Relaxed structures: Ga3AsN2

One point defect at a time was put into Ga3AsN2: As vacancy; F interstitial. The perfect cell has 36 atoms. Its lattice was held, and the atoms relaxed.

A neutral As vacancy in Ga3AsN2 (Cmc21), 36-atom cell, relaxed in r2SCAN:
35
Lattice="0 -5.9371 -5.6014 -5.1857 -2.9686 5.6014 -5.1857 2.9686 -5.6014" pbc="T T T"
N -3.546 -3.888 -9.091
N -5.116 -0.91 -9.003
As -6.914 -3.897 -8.941
N -8.761 -5.039 -6.286
N -5.068 -5.039 -6.286
As -1.729 -4.859 -6.28
N -3.625 -2.064 -6.295
N -5.136 0.934 -6.277
Ga -6.914 -4.495 -5.911
Ga -5.091 -0.925 -5.586
Ga -3.705 -3.843 -5.411
As -6.914 -3.965 -3.585
N -8.707 -0.916 -3.552
N -5.121 -0.916 -3.552
N -5.097 -6.857 -3.49
As -1.729 -1.018 -3.522
N -3.527 -3.878 -3.402
Ga -6.914 -1.597 -3.096
Ga -8.91 -5.059 -2.676
Ga -4.919 -5.059 -2.676
Ga -3.721 -2.059 -2.685
Ga -4.918 0.868 -2.693
Ga -1.729 -4.509 -2.587
N -5.018 -5.033 -0.694
As -6.914 -1.955 -0.73
N -3.507 -2.035 -0.676
Ga -6.914 -4.342 -0.286
Ga -1.729 -1.279 -0.206
Ga -3.552 -3.893 0.015
Ga -8.914 -0.918 0.135
Ga -4.914 -0.918 0.135
Ga -4.937 -6.812 0.19
Ga -6.914 -1.62 2.543
Ga -4.922 -5.027 2.916
Ga -3.725 -2.101 2.908

A neutral As vacancy in Ga3AsN2 (Cmc21), 36-atom cell, relaxed in PBEsol:
35
Lattice="0 -5.934 -5.5903 -5.179 -2.967 5.5903 -5.179 2.967 -5.5903" pbc="T T T"
N -3.544 -3.882 -9.073
N -5.111 -0.909 -8.983
As -6.905 -3.887 -8.925
N -8.753 -5.04 -6.275
N -5.058 -5.04 -6.275
As -1.726 -4.86 -6.273
N -3.629 -2.071 -6.279
N -5.125 0.927 -6.265
Ga -6.905 -4.462 -5.924
Ga -5.08 -0.923 -5.567
Ga -3.705 -3.847 -5.395
As -6.905 -3.958 -3.576
N -5.087 -6.849 -3.483
As -1.726 -1.014 -3.514
N -8.698 -0.914 -3.546
N -5.113 -0.914 -3.546
N -3.521 -3.876 -3.393
Ga -6.905 -1.587 -3.086
Ga -8.901 -5.058 -2.667
Ga -4.91 -5.058 -2.667
Ga -3.722 -2.059 -2.677
Ga -4.907 0.866 -2.686
Ga -1.726 -4.494 -2.583
N -5.003 -5.038 -0.688
As -6.905 -1.966 -0.72
N -3.506 -2.04 -0.675
Ga -6.905 -4.36 -0.295
Ga -1.726 -1.289 -0.221
Ga -3.552 -3.89 0.023
Ga -8.903 -0.914 0.136
Ga -4.908 -0.914 0.136
Ga -4.926 -6.814 0.195
Ga -6.905 -1.607 2.525
Ga -4.91 -5.026 2.913
Ga -3.724 -2.101 2.904

A neutral F interstitial in Ga3AsN2 (Cmc21), 36-atom cell, spin-polarized, relaxed in r2SCAN:
37
Lattice="0 -5.9371 -5.6014 -5.1857 -2.9686 5.6014 -5.1857 2.9686 -5.6014" pbc="T T T"
As -6.914 -4.015 -9
N -3.552 -3.909 -9.031
As -1.729 -4.954 -6.253
N -3.559 -2.088 -6.266
N -8.75 -5.107 -6.247
N -5.078 -5.107 -6.247
N -5.075 0.877 -6.198
As -6.914 -2.183 -5.994
Ga -6.914 -4.555 -5.814
Ga -3.751 -3.882 -5.465
Ga -4.913 -0.926 -5.409
As -6.914 -4.04 -3.453
N -10.238 -3.912 -3.505
N -3.591 -3.912 -3.505
As -1.729 -0.994 -3.505
N -5.091 -6.878 -3.43
N -8.753 -0.944 -3.426
N -5.076 -0.944 -3.426
Ga -1.729 -4.571 -3.233
Ga -6.914 -1.623 -3.051
Ga -8.924 -5.084 -2.646
Ga -4.904 -5.084 -2.646
Ga -3.672 -2.125 -2.614
Ga -4.906 0.833 -2.623
F -1.729 -3.249 -1.859
N -5.084 -5.057 -0.665
As -6.914 -1.969 -0.682
N -3.567 -2.092 -0.597
Ga -6.914 -4.354 -0.266
Ga -1.729 -1.412 -0.205
Ga -4.892 -6.85 0.137
Ga -3.729 -3.894 0.193
Ga -8.908 -0.95 0.192
Ga -4.921 -0.95 0.192
Ga -6.914 -1.621 2.573
Ga -4.971 -5.094 2.988
Ga -3.737 -2.135 2.978

A neutral F interstitial in Ga3AsN2 (Cmc21), 36-atom cell, spin-polarized, relaxed in PBEsol:
37
Lattice="0 -5.934 -5.5903 -5.179 -2.967 5.5903 -5.179 2.967 -5.5903" pbc="T T T"
As -6.905 -4.02 -8.986
N -3.549 -3.899 -9.011
N -3.555 -2.093 -6.254
N -8.745 -5.111 -6.235
N -5.066 -5.111 -6.235
As -1.726 -4.962 -6.238
N -5.062 0.872 -6.186
As -6.905 -2.193 -6.003
Ga -6.905 -4.569 -5.819
Ga -3.748 -3.881 -5.449
Ga -4.905 -0.928 -5.399
As -6.905 -4.021 -3.453
N -10.227 -3.905 -3.493
N -3.583 -3.905 -3.493
As -1.726 -0.985 -3.497
N -5.083 -6.866 -3.421
N -8.745 -0.94 -3.422
N -5.065 -0.94 -3.422
Ga -1.726 -4.574 -3.222
Ga -6.905 -1.602 -3.053
Ga -8.918 -5.077 -2.638
Ga -4.893 -5.077 -2.638
Ga -3.673 -2.122 -2.604
Ga -4.89 0.832 -2.615
F -1.726 -3.227 -1.836
N -5.077 -5.06 -0.664
As -6.905 -1.974 -0.679
N -3.569 -2.095 -0.595
Ga -6.905 -4.366 -0.273
Ga -1.726 -1.427 -0.216
Ga -4.884 -6.848 0.141
Ga -3.726 -3.895 0.191
Ga -8.899 -0.95 0.198
Ga -4.912 -0.95 0.198
Ga -6.905 -1.605 2.563
Ga -4.958 -5.089 2.986
Ga -3.741 -2.135 2.975
